Relaxed structures: Gd2CN2O2

Biaxial strain was applied to Gd2CN2O2 in the (0001) plane. Positive strain is tensile. The atoms and the rest of the lattice relaxed, so that the only stress is the imposed one.

Gd2CN2O2 (P-3m1), -1.6% biaxial strain in the (0001) plane, spin-polarized, relaxed in PBEsol (VASP):
{"group": "P-3m1", "cell": {"a": 3.694, "c": 8.271}, "sites": [["C", "1a", 0, 0, 0], ["Gd", "2d", "1/3", "2/3", 0.3204], ["N", "2c", 0, 0, 0.1492], ["O", "2d", "1/3", "2/3", 0.6017]]}

Gd2CN2O2 (P-3m1), -1.6% biaxial strain in the (0001) plane, spin-polarized, relaxed in r2SCAN (VASP):
{"group": "P-3m1", "cell": {"a": 3.717, "c": 8.335}, "sites": [["C", "1a", 0, 0, 0], ["Gd", "2d", "1/3", "2/3", 0.3201], ["N", "2c", 0, 0, 0.1475], ["O", "2d", "1/3", "2/3", 0.6022]]}

Gd2CN2O2 (P-3m1), -0.8% biaxial strain in the (0001) plane, spin-polarized, relaxed in PBEsol (VASP):
{"group": "P-3m1", "cell": {"a": 3.724, "c": 8.219}, "sites": [["C", "1a", 0, 0, 0], ["Gd", "2d", "1/3", "2/3", 0.3209], ["N", "2c", 0, 0, 0.1502], ["O", "2d", "1/3", "2/3", 0.6021]]}

Gd2CN2O2 (P-3m1), -0.8% biaxial strain in the (0001) plane, spin-polarized, relaxed in r2SCAN (VASP):
{"group": "P-3m1", "cell": {"a": 3.748, "c": 8.283}, "sites": [["C", "1a", 0, 0, 0], ["Gd", "2d", "1/3", "2/3", 0.3206], ["N", "2c", 0, 0, 0.1485], ["O", "2d", "1/3", "2/3", 0.6025]]}

Gd2CN2O2 (P-3m1), +0.8% biaxial strain in the (0001) plane, spin-polarized, relaxed in PBEsol (VASP):
{"group": "P-3m1", "cell": {"a": 3.784, "c": 8.118}, "sites": [["C", "1a", 0, 0, 0], ["Gd", "2d", "1/3", "2/3", 0.3217], ["N", "2c", 0, 0, 0.1522], ["O", "2d", "1/3", "2/3", 0.6029]]}

Gd2CN2O2 (P-3m1), +0.8% biaxial strain in the (0001) plane, spin-polarized, relaxed in r2SCAN (VASP):
{"group": "P-3m1", "cell": {"a": 3.808, "c": 8.182}, "sites": [["C", "1a", 0, 0, 0], ["Gd", "2d", "1/3", "2/3", 0.3215], ["N", "2c", 0, 0, 0.1504], ["O", "2d", "1/3", "2/3", 0.6031]]}

Gd2CN2O2 (P-3m1), +1.6% biaxial strain in the (0001) plane, spin-polarized, relaxed in PBEsol (VASP):
{"group": "P-3m1", "cell": {"a": 3.815, "c": 8.068}, "sites": [["C", "1a", 0, 0, 0], ["Gd", "2d", "1/3", "2/3", 0.322], ["N", "2c", 0, 0, 0.1532], ["O", "2d", "1/3", "2/3", 0.6033]]}

Gd2CN2O2 (P-3m1), +1.6% biaxial strain in the (0001) plane, spin-polarized, relaxed in r2SCAN (VASP):
{"group": "P-3m1", "cell": {"a": 3.838, "c": 8.132}, "sites": [["C", "1a", 0, 0, 0], ["Gd", "2d", "1/3", "2/3", 0.3218], ["N", "2c", 0, 0, 0.1514], ["O", "2d", "1/3", "2/3", 0.6034]]}

Gd2CN2O2 (P-3m1), +1.6% biaxial strain in the (0001) plane, other dimensions held, spin-polarized, relaxed in PBEsol (VASP):
{"group": "P-3m1", "cell": {"a": 3.815, "c": 8.168}, "sites": [["C", "1a", 0, 0, 0], ["Gd", "2d", "1/3", "2/3", 0.3225], ["N", "2c", 0, 0, 0.1515], ["O", "2d", "1/3", "2/3", 0.6027]]}

Gd2CN2O2 (P-3m1), +1.6% biaxial strain in the (0001) plane, other dimensions held, spin-polarized, relaxed in r2SCAN (VASP):
{"group": "P-3m1", "cell": {"a": 3.838, "c": 8.231}, "sites": [["C", "1a", 0, 0, 0], ["Gd", "2d", "1/3", "2/3", 0.3222], ["N", "2c", 0, 0, 0.1498], ["O", "2d", "1/3", "2/3", 0.6029]]}
